Relaxed structures: Pt3CoSi4

Biaxial strain was applied to Pt3CoSi4 in the (010) plane. Positive strain is tensile. Indices refer to the conventional cell of the ordered crystal (P21/m). The atoms and the rest of the lattice relaxed, so that the only stress is the imposed one.

Pt3CoSi4 (P21/m), relaxed in TPSS (VASP):
{"group": "P2_1/m", "cell": {"a": 5.415, "b": 3.515, "c": 11.864, "beta": 90.26}, "sites": [["Co", "2e", 0.0006, 0.25, 0.65], ["Pt", "2e", 0.0057, 0.25, 0.16], ["Pt", "2e", 0.4968, 0.75, 0.9002], ["Pt", "2e", 0.4998, 0.75, 0.4052], ["Si", "2e", 0.1503, 0.25, 0.4592], ["Si", "2e", 0.1779, 0.25, 0.9588], ["Si", "2e", 0.293, 0.75, 0.6951], ["Si", "2e", 0.3173, 0.75, 0.2199]]}

Pt3CoSi4 (P21/m), relaxed in LDA (SIESTA):
{"group": "P2_1/m", "cell": {"a": 5.376, "b": 3.495, "c": 11.764, "beta": 90.2}, "sites": [["Co", "2e", 0.0002, 0.75, 0.3508], ["Pt", "2e", 0.0047, 0.25, 0.1597], ["Pt", "2e", 0.498, 0.75, 0.9002], ["Pt", "2e", 0.4997, 0.25, 0.5945], ["Si", "2e", 0.1508, 0.25, 0.4584], ["Si", "2e", 0.1793, 0.25, 0.9579], ["Si", "2e", 0.2914, 0.75, 0.694], ["Si", "2e", 0.3166, 0.75, 0.2198]]}

Pt3CoSi4 (P21/m), +1% biaxial strain in the (010) plane, relaxed in PBEsol (VASP):
{"group": "P2_1/m", "cell": {"a": 5.443, "b": 3.478, "c": 11.918, "beta": 90.21}, "sites": [["Co", "2e", 0.0013, 0.75, 0.3506], ["Pt", "2e", 0.0043, 0.25, 0.1588], ["Pt", "2e", 0.4985, 0.25, 0.5952], ["Pt", "2e", 0.4986, 0.75, 0.8997], ["Si", "2e", 0.1539, 0.25, 0.4598], ["Si", "2e", 0.1812, 0.25, 0.9592], ["Si", "2e", 0.291, 0.75, 0.6961], ["Si", "2e", 0.3154, 0.75, 0.2206]]}

Pt3CoSi4 (P21/m), +1% biaxial strain in the (010) plane, relaxed in LDA (SIESTA):
{"group": "P2_1/m", "cell": {"a": 5.43, "b": 3.453, "c": 11.883, "beta": 90.2}, "sites": [["Co", "2e", 0.0014, 0.75, 0.351], ["Pt", "2e", 0.004, 0.25, 0.1595], ["Pt", "2e", 0.4986, 0.25, 0.5947], ["Pt", "2e", 0.4989, 0.75, 0.8999], ["Si", "2e", 0.1523, 0.25, 0.4597], ["Si", "2e", 0.1806, 0.25, 0.9592], ["Si", "2e", 0.2901, 0.75, 0.6954], ["Si", "2e", 0.3162, 0.75, 0.2211]]}

Pt3CoSi4 (P21/m), +2% biaxial strain in the (010) plane, relaxed in PBEsol (VASP):
{"group": "P2_1/m", "cell": {"a": 5.497, "b": 3.436, "c": 12.036, "beta": 90.21}, "sites": [["Co", "2e", 0.0025, 0.75, 0.3508], ["Pt", "2e", 0.0038, 0.25, 0.1586], ["Pt", "2e", 0.4974, 0.25, 0.5955], ["Pt", "2e", 0.4994, 0.75, 0.8994], ["Si", "2e", 0.1553, 0.25, 0.461], ["Si", "2e", 0.1822, 0.25, 0.9605], ["Si", "2e", 0.2899, 0.75, 0.6975], ["Si", "2e", 0.3151, 0.75, 0.2218]]}

Pt3CoSi4 (P21/m), +2% biaxial strain in the (010) plane, relaxed in LDA (SIESTA):
{"group": "P2_1/m", "cell": {"a": 5.484, "b": 3.411, "c": 12.0, "beta": 90.2}, "sites": [["Co", "2e", 0.0027, 0.75, 0.3512], ["Pt", "2e", 0.0035, 0.25, 0.1593], ["Pt", "2e", 0.4975, 0.25, 0.595], ["Pt", "2e", 0.4999, 0.75, 0.8996], ["Si", "2e", 0.1538, 0.25, 0.4608], ["Si", "2e", 0.1818, 0.25, 0.9605], ["Si", "2e", 0.2889, 0.75, 0.6968], ["Si", "2e", 0.3158, 0.75, 0.2223]]}

Pt3CoSi4 (P21/m), +3% biaxial strain in the (010) plane, relaxed in PBEsol (VASP):
{"group": "P2_1/m", "cell": {"a": 5.551, "b": 3.391, "c": 12.154, "beta": 90.21}, "sites": [["Co", "2e", 0.0038, 0.75, 0.351], ["Pt", "2e", 0.0034, 0.25, 0.1584], ["Pt", "2e", 0.4962, 0.25, 0.5958], ["Pt", "2e", 0.4999, 0.25, 0.101], ["Si", "2e", 0.1568, 0.25, 0.462], ["Si", "2e", 0.1833, 0.25, 0.9617], ["Si", "2e", 0.2887, 0.75, 0.6989], ["Si", "2e", 0.3148, 0.75, 0.2229]]}

Pt3CoSi4 (P21/m), +3% biaxial strain in the (010) plane, relaxed in TPSS (VASP):
{"group": "P2_1/m", "cell": {"a": 5.579, "b": 3.38, "c": 12.22, "beta": 90.26}, "sites": [["Co", "2e", 0.0029, 0.75, 0.3506], ["Pt", "2e", 0.0046, 0.25, 0.1593], ["Pt", "2e", 0.4968, 0.25, 0.5957], ["Pt", "2e", 0.499, 0.75, 0.899], ["Si", "2e", 0.1547, 0.25, 0.4629], ["Si", "2e", 0.1812, 0.25, 0.9629], ["Si", "2e", 0.2898, 0.75, 0.6998], ["Si", "2e", 0.3161, 0.75, 0.2237]]}

Pt3CoSi4 (P21/m), +3% biaxial strain in the (010) plane, relaxed in LDA (SIESTA):
{"group": "P2_1/m", "cell": {"a": 5.537, "b": 3.367, "c": 12.118, "beta": 90.2}, "sites": [["Co", "2e", 0.004, 0.75, 0.3513], ["Pt", "2e", 0.0029, 0.25, 0.159], ["Pt", "2e", 0.4964, 0.25, 0.5953], ["Pt", "2e", 0.4992, 0.25, 0.1008], ["Si", "2e", 0.1553, 0.25, 0.462], ["Si", "2e", 0.183, 0.25, 0.9616], ["Si", "2e", 0.2876, 0.75, 0.6981], ["Si", "2e", 0.3154, 0.75, 0.2235]]}

Pt3CoSi4 (P21/m), +3% biaxial strain in the (010) plane, other dimensions held, relaxed in PBEsol (VASP):
{"group": "P2_1/m", "cell": {"a": 5.551, "b": 3.518, "c": 12.154, "beta": 90.21}, "sites": [["Co", "2e", 0.0049, 0.75, 0.3515], ["Pt", "2e", 0.0009, 0.75, 0.8422], ["Pt", "2e", 0.4942, 0.25, 0.5964], ["Pt", "2e", 0.4956, 0.25, 0.1009], ["Si", "2e", 0.1566, 0.25, 0.4606], ["Si", "2e", 0.1855, 0.25, 0.9587], ["Si", "2e", 0.2877, 0.75, 0.696], ["Si", "2e", 0.3126, 0.75, 0.2207]]}

Pt3CoSi4 (P21/m), +3% biaxial strain in the (010) plane, other dimensions held, relaxed in LDA (SIESTA):
{"group": "P2_1/m", "cell": {"a": 5.537, "b": 3.495, "c": 12.118, "beta": 90.2}, "sites": [["Co", "2e", 0.0049, 0.75, 0.352], ["Pt", "2e", 0.0012, 0.75, 0.8414], ["Pt", "2e", 0.4947, 0.25, 0.5958], ["Pt", "2e", 0.4952, 0.25, 0.1007], ["Si", "2e", 0.1551, 0.25, 0.4604], ["Si", "2e", 0.1855, 0.25, 0.9585], ["Si", "2e", 0.2862, 0.75, 0.6948], ["Si", "2e", 0.3129, 0.75, 0.2212]]}
